Relaxed structures: Pt3PdGeSi3

Biaxial strain was applied to Pt3PdGeSi3 in the (010) plane. Positive strain is tensile. Indices refer to the conventional cell of the ordered crystal (Pm). The atoms and the rest of the lattice relaxed, so that the only stress is the imposed one.

Pt3PdGeSi3 (Pm), -3% biaxial strain in the (010) plane, relaxed in PBE (VASP):
{"group": "Pm", "cell": {"a": 5.528, "b": 3.751, "c": 5.902, "beta": 90.09}, "sites": [["Ge", "1b", 0.8216, 0.5, 0.4059], ["Pd", "1a", 0.0045, 0, 0.1824], ["Pt", "1a", 0.4931, 0, 0.3038], ["Pt", "1b", 0.002, 0.5, 0.8136], ["Pt", "1b", 0.4965, 0.5, 0.6995], ["Si", "1a", 0.1798, 0, 0.5933], ["Si", "1a", 0.6783, 0, 0.9109], ["Si", "1b", 0.3241, 0.5, 0.0906]]}

Pt3PdGeSi3 (Pm), -1.5% biaxial strain in the (010) plane, relaxed in PBE (VASP):
{"group": "Pm", "cell": {"a": 5.614, "b": 3.682, "c": 5.993, "beta": 90.09}, "sites": [["Ge", "1b", 0.8194, 0.5, 0.4113], ["Pd", "1a", 0.0039, 0, 0.1835], ["Pt", "1a", 0.4911, 0, 0.302], ["Pt", "1b", 0.0036, 0.5, 0.8131], ["Pt", "1b", 0.4971, 0.5, 0.7005], ["Si", "1a", 0.1814, 0, 0.5889], ["Si", "1a", 0.6808, 0, 0.9152], ["Si", "1b", 0.3227, 0.5, 0.0855]]}

Pt3PdGeSi3 (Pm), +1.5% biaxial strain in the (010) plane, relaxed in PBE (VASP):
{"group": "Pm", "cell": {"a": 5.784, "b": 3.553, "c": 6.176, "beta": 90.09}, "sites": [["Ge", "1b", 0.8157, 0.5, 0.4203], ["Pd", "1a", 0.0022, 0, 0.185], ["Pt", "1a", 0.486, 0, 0.2985], ["Pt", "1b", 0.0078, 0.5, 0.8115], ["Pt", "1b", 0.4992, 0.5, 0.7035], ["Si", "1a", 0.184, 0, 0.5818], ["Si", "1a", 0.685, 0, 0.9225], ["Si", "1b", 0.32, 0.5, 0.0769]]}

Pt3PdGeSi3 (Pm), +3% biaxial strain in the (010) plane, relaxed in PBE (VASP):
{"group": "Pm", "cell": {"a": 5.87, "b": 3.481, "c": 6.267, "beta": 90.09}, "sites": [["Ge", "1b", 0.8135, 0.5, 0.4243], ["Pd", "1a", 0.0021, 0, 0.1858], ["Pt", "1a", 0.4827, 0, 0.2966], ["Pt", "1b", 0.0103, 0.5, 0.8106], ["Pt", "1b", 0.5003, 0.5, 0.7055], ["Si", "1a", 0.1848, 0, 0.5786], ["Si", "1a", 0.6874, 0, 0.926], ["Si", "1b", 0.3189, 0.5, 0.0726]]}

Pt3PdGeSi3 (Pm), +3% biaxial strain in the (010) plane, other dimensions held, relaxed in PBE (VASP):
{"group": "Pm", "cell": {"a": 5.87, "b": 3.616, "c": 6.267, "beta": 90.09}, "sites": [["Ge", "1b", 0.8117, 0.5, 0.4191], ["Pd", "1a", 0.9962, 0, 0.1842], ["Pt", "1a", 0.479, 0, 0.2966], ["Pt", "1b", 0.0154, 0.5, 0.8087], ["Pt", "1b", 0.5055, 0.5, 0.7081], ["Si", "1a", 0.1874, 0, 0.584], ["Si", "1a", 0.6869, 0, 0.9214], ["Si", "1b", 0.3178, 0.5, 0.078]]}
